Computed properties of Al2W3Cu (C2)

Al2W3Cu was modelled from Ti2W3Cu (C2; itself made from Ti by substitution) by replacing Ti by Al.

Structure relaxed by r2SCAN in the program VASP. Relaxed separately: LDA (VASP).

Computing times, on virtual CPUs of a shared server
Method | k-points | One run
r2SCAN (VASP) | 9×9×8 | 3.1 min on 8 CPUs
LDA (VASP) | 9×9×8 | 2.9 min on 1 CPU
One run is the wall time to compute the 6-atom cell from scratch, at fixed geometry with those k-points, plus any analysis of its bands, orbitals and charges, which differs between methods.

The cell's proportions changed by 31% as it relaxed. A machine-learned potential finds that this structure, once disturbed, distorts and gains at least 44 meV per atom. The density of states is a broadened average over interpolated bands, and can be 20% or more from the value at the Fermi level itself.

Formation energy (eV/atom): r2SCAN gives 0.131, LDA gives 0.131
Volume per atom (Å³): r2SCAN gives 14.81, LDA gives 14.36
Density of states at E_F (states/eV per atom): r2SCAN gives 0.50, LDA gives 0.54

It has no band gap in r2SCAN, and the states at the Fermi level are mainly W d. The machine-learned potential PET-MAD-S 1.6 has no result, as it relaxes the crystal to another structure.

In r2SCAN it is unstable against its elements.

Monoclinic, C2 (No. 5), with a = 4.532 Å, b = 8.790 Å, c = 4.574 Å, β = 102.7°
Al 2b (0, 0.502, 1/2), 2a (0, 0.341, 0)
Cu 2a (0, 0.992, 0)
W 2a (0, 0.667, 0), 2b (0, 0.167, 1/2), 2b (0, 0.830, 1/2)